Relaxed structures: WVO4

In WVO4, every W atom was replaced by Nb, Mo or Ta. Each began in the structure of WVO4, and the atoms and the lattice relaxed within its symmetry.

NbVO4 (Cmmm), spin-polarized, not the ground state, unstable to distortion according to a learned potential, relaxed in PBEsol (Quantum ESPRESSO):
{"group": "Cmmm", "cell": {"a": 6.536, "b": 6.621, "c": 2.969}, "sites": [["Nb", "2a", 0, 0, 0], ["O", "4g", 0.1954, 0.5, 0], ["O", "4j", 0, 0.2036, 0.5], ["V", "2c", 0, 0.5, 0.5]]}

TaVO4 (Cmmm), spin-polarized, not the ground state, relaxed in PBEsol (Quantum ESPRESSO):
{"group": "Cmmm", "cell": {"a": 6.51, "b": 6.604, "c": 3.012}, "sites": [["O", "4g", 0.1972, 0.5, 0], ["O", "4j", 0, 0.1978, 0.5], ["Ta", "2a", 0, 0, 0], ["V", "2c", 0, 0.5, 0.5]]}
